Computed properties of Li2CdGeSe2Te2 (Fmm2)

Li2CdGeSe2Te2 was built from Ag2CdGeSe2Te2 (Fmm2) by replacing Ag by Li.

Structure relaxed by r2SCAN in the program VASP. Also run on that structure: the hybrid HSE06 (VASP). Relaxed separately: PBEsol (Quantum ESPRESSO) and the machine-learned potential SevenNet-0.

Computing times, on virtual CPUs of a shared Intel Xeon server
Method | k-points | One run
r2SCAN (VASP) | 7×7×7 | not given
r2SCAN (GPAW) | 7×7×7 | 7 min on 8 CPUs
PBEsol (Quantum ESPRESSO) | 7×7×7 | not given
OFR2 (VASP) | 7×7×7 | not given
HSE06 (VASP) | 6×6×6 | not given
SevenNet-0 | n/a | under 1 s on 1 CPU
One run is the wall time to compute the 8-atom cell from scratch, at fixed geometry with those k-points, plus any analysis of its bands, orbitals and charges, which differs between methods. HSE06 (VASP) takes its exact exchange from every second k-point along each axis.

Spin-orbit coupling is left out of the properties listed below, though the crystal holds Te.

{"space_group": "Fmm2 (No. 42)", "abc_angstrom": [8.414, 8.723, 12.075], "angles": [90, 90, 90], "sites": [["Ge", "4a", 0, 0, 0.7314], ["Se", "8d", 0.2754, 0, 0.1096], ["Li", "8b", 0.25, 0.25, 0.0056], ["Cd", "4a", 0, 0, 0.2298], ["Te", "8c", 0, 0.2669, 0.3627]]}

Li has 2 Se at 2.53 and 2 Te at 2.73 Å; Cd has 2 Se at 2.73 and 2 Te at 2.83 Å; Ge has 2 Se at 2.40 and 2 Te at 2.58 Å.

At 0 K, SevenNet-0 finds a vibration that is very soft or unstable.

Band gap (eV): r2SCAN gives 0.90, HSE06 gives 1.43, PBEsol gives 0.49
Formation energy (eV/atom): r2SCAN gives −0.741, PBEsol gives −0.573, SevenNet-0 gives −0.649
Volume per atom (Å³): r2SCAN gives 27.69, PBEsol gives 26.86, SevenNet-0 gives 28.55
Bulk modulus (GPa): SevenNet-0 gives 27
Harmonic-mean electron mass (m_e): r2SCAN gives 0.270

In r2SCAN the gap is direct; the valence edge is mainly Te p.